Relaxed structures: W2MoGeSi5

In W2MoGeSi5, one Ge atom in 4 was replaced by Al, In or Pb. All runs used one cell of 36 atoms, in which the atoms and the lattice relaxed.

W2MoGeSi5 (P1), relaxed in PBEsol:
36
Lattice="5.1804 2.2733 4.4438 -6.8572 2.2757 4.4948 0.0018 -9.0988 0.0007" pbc="T T T"
Si -0.845 -6.824 0.989
Si -0.846 -2.275 0.989
Si -1.742 -4.549 1.993
Si -1.743 0 1.992
Ge 0.877 -4.55 2.479
Ge 0.877 -0.001 2.479
Mo -2.543 -6.824 2.991
Mo -2.544 -2.274 2.99
Si -0.01 -6.824 3.497
Si -0.011 -2.275 3.496
Si 2.612 -6.825 3.941
Si 2.611 -2.276 3.94
Si -3.407 -4.549 3.966
Si -3.408 0 3.966
W 5.156 -2.276 4.445
W 5.155 2.273 4.444
W -0.863 -4.55 4.47
W -0.864 0 4.47
Si 1.771 -4.55 4.976
Si -4.248 -2.274 5.002
Si 1.77 -0.001 4.976
Si -4.249 2.275 5.001
Si -1.684 -2.275 5.458
Si -1.685 2.274 5.458
W 0.904 -2.275 5.928
W 0.904 2.274 5.928
W -5.114 -4.549 5.954
W -5.115 0 5.953
Si -2.58 -4.549 6.462
Si -2.581 0 6.462
Ge 0.04 -4.55 6.949
Ge 0.039 -0.001 6.948
Mo -3.382 -2.275 7.46
Mo -3.383 2.275 7.46
Si -0.849 -2.275 7.966
Si -0.85 2.274 7.966

Al substituting for Ge in W2MoGeSi5 (P1), 1 in 4, relaxed in PBEsol:
36
Lattice="5.1724 2.2749 4.4372 -6.8664 2.2697 4.5152 -0.0039 -9.0831 -0.0038" pbc="T T T"
Si -0.844 -6.825 1
Si -0.844 -2.258 1.001
Si -1.747 -4.541 1.989
Si -1.719 -0.001 2.005
Ge 0.862 -4.54 2.485
Al 0.864 0.002 2.487
Mo -2.561 -6.808 3.004
Mo -2.558 -2.275 2.994
Si -0.014 -6.84 3.49
Si -0.012 -2.24 3.49
Si 2.585 -6.824 3.931
Si 2.588 -2.254 3.93
Si -3.423 -4.548 3.978
Si -3.423 0.007 3.978
W 5.137 -6.806 4.411
W 5.139 -2.269 4.436
W -0.871 -4.54 4.469
W -0.878 0.001 4.483
Si 1.764 -4.539 4.973
Si -4.261 -2.27 5.015
Si 1.744 0.003 4.951
Si -4.291 2.27 5.051
Si -1.7 -2.275 5.465
Si -1.699 2.278 5.469
W 0.889 -2.273 5.933
W 0.898 2.279 5.937
W -5.123 -4.519 5.959
W -5.122 -0.021 5.96
Si -2.59 -4.539 6.471
Si -2.592 0 6.47
Ge 0.024 -4.539 6.959
Ge 0.025 0.003 6.958
Mo -3.4 -2.266 7.479
Mo -3.378 2.27 7.478
Si -0.865 -2.265 7.968
Si -0.865 2.271 7.969

In substituting for Ge in W2MoGeSi5 (P1), 1 in 4, relaxed in PBEsol:
36
Lattice="5.1958 2.2832 4.4545 -6.9044 2.2783 4.5407 -0.0037 -9.1175 -0.0035" pbc="T T T"
Si -0.846 -6.848 0.996
Si -0.833 -2.27 1.002
Si -1.757 -4.561 1.996
Si -1.786 0.002 2.001
Ge 0.87 -4.558 2.491
In 0.86 0.002 2.52
Mo -2.578 -6.833 3.017
Mo -2.567 -2.284 3.014
Si -0.045 -6.813 3.533
Si -0.039 -2.302 3.536
Si 2.595 -6.844 3.934
Si 2.606 -2.268 3.945
Si -3.441 -4.558 3.992
Si -3.441 0 4.004
W -0.885 -4.557 4.491
W 5.162 -2.281 4.455
W -0.926 0.001 4.545
Si 1.771 -4.554 4.997
Si -4.275 -2.28 5.032
Si 1.783 0.001 5.037
Si -4.286 2.28 5.045
Si -1.715 -2.276 5.503
Si -1.715 2.279 5.504
W -5.134 -4.499 5.963
W 0.891 -2.282 5.958
W -5.135 -0.059 5.967
W 0.894 2.287 5.961
Si -2.607 -4.555 6.492
Si -2.612 -0.001 6.509
Ge 0.016 -4.555 6.982
Ge 0.014 0.002 6.993
Mo -3.424 -2.275 7.519
Mo -3.356 2.278 7.52
Si -0.875 -2.274 8.003
Si -0.863 2.28 8.004
W -1.759 -4.551 8.924

Pb substituting for Ge in W2MoGeSi5 (P1), 1 in 4, relaxed in PBEsol:
36
Lattice="5.2148 2.2868 4.4692 -6.9144 2.2877 4.535 0.0007 -9.1492 0.0001" pbc="T T T"
Si -0.848 -6.86 0.984
Si -0.828 -2.29 0.994
Si -1.76 -4.579 2.002
Si -1.834 0.005 1.988
Ge 0.886 -4.575 2.489
Pb 0.862 0 2.534
Mo -2.571 -6.859 3.011
Mo -2.559 -2.289 3.021
Si -0.054 -6.791 3.556
Si -0.047 -2.359 3.561
Si 2.622 -6.856 3.944
Si -3.435 -4.568 3.988
Si 2.636 -2.294 3.962
Si -3.438 -0.006 4.004
W -0.885 -4.574 4.504
W 5.185 -2.292 4.474
W -0.936 -0.001 4.563
Si 1.782 -4.571 5.012
Si -4.272 -2.288 5.031
Si -4.256 2.29 5.009
Si 1.825 -0.004 5.096
Si -1.709 -2.279 5.517
Si -1.71 2.279 5.51
W -5.129 -4.514 5.959
W 0.907 -2.287 5.966
W -5.133 -0.06 5.962
W 0.898 2.287 5.963
Si -2.604 -4.572 6.496
Si -2.611 -0.003 6.521
Ge 0.028 -4.574 6.985
Ge 0.024 -0.001 7.003
Mo -3.42 -2.286 7.523
Mo -3.349 2.286 7.524
Si -0.865 -2.286 8.015
Si -0.85 2.286 8.015
W -1.748 -4.569 8.933
